Triclinic Rb4In4As3P from first principles

Rb4In4As3P was built from KInP (C2/m) by replacing 75% of the P by As in an ordered pattern, then replacing K by Rb.

Method
The geometry is from HSE06 (our DFT code, 420 eV cutoff). Single-point runs followed with r2SCAN+SOC (our DFT code). Values from r2SCAN (our DFT code) follow a separate relaxation.

Computing times, on virtual CPUs of a shared AMD EPYC server
Method | k-points | One run
HSE06 (our DFT code) | 5×4×3 | 2.3 min on 4 CPUs
r2SCAN (our DFT code) | 5×4×3 | 3.4 min on 1 CPU
r2SCAN+SOC (our DFT code) | 5×4×3 | 2.7 min on 4 CPUs
One run is the wall time to compute the 12-atom cell from scratch, at fixed geometry with those k-points, plus any analysis of its bands, orbitals and charges, which differs between methods.

The formation energy's elemental references include orthorhombic P.

Structure
data_Rb4In4As3P
_symmetry_space_group_name_H-M 'P1'
_symmetry_Int_Tables_number 1
_cell_length_a 6.065
_cell_length_b 8.653
_cell_length_c 9.212
_cell_angle_alpha 117.33
_cell_angle_beta 91.39
_cell_angle_gamma 109.75
loop_
_atom_site_label
_atom_site_fract_x
_atom_site_fract_y
_atom_site_fract_z
As1 0.8803 0.5136 0.2119
As2 0.3779 0.0142 0.2103
P1 0.1214 0.4904 0.7965
As3 0.6211 0.9846 0.7855
Rb1 0.0137 0.7705 0.6679
Rb2 0.5133 0.2795 0.6688
Rb3 0.9869 0.2267 0.3369
Rb4 0.4889 0.7264 0.3331
In1 0.5396 0.7834 0.9521
In2 0.0479 0.2909 0.9525
In3 0.4547 0.2114 0.0425
In4 0.9542 0.7085 0.042

Properties
Property | Method and value
Band gap (eV) | HSE06 gives 0.87, r2SCAN gives 0.69, r2SCAN+SOC gives 0.66
Formation energy (eV/atom) | HSE06 gives −0.476, r2SCAN gives −0.559
Volume per atom (Å³) | HSE06 gives 32.90, r2SCAN gives 32.83
Harmonic-mean electron mass (m_e) | HSE06 gives 0.216, r2SCAN gives 0.225, r2SCAN+SOC gives 0.224

In HSE06 the gap is indirect. LDA in the program VASP disagrees on the band gap, giving 0.27 eV.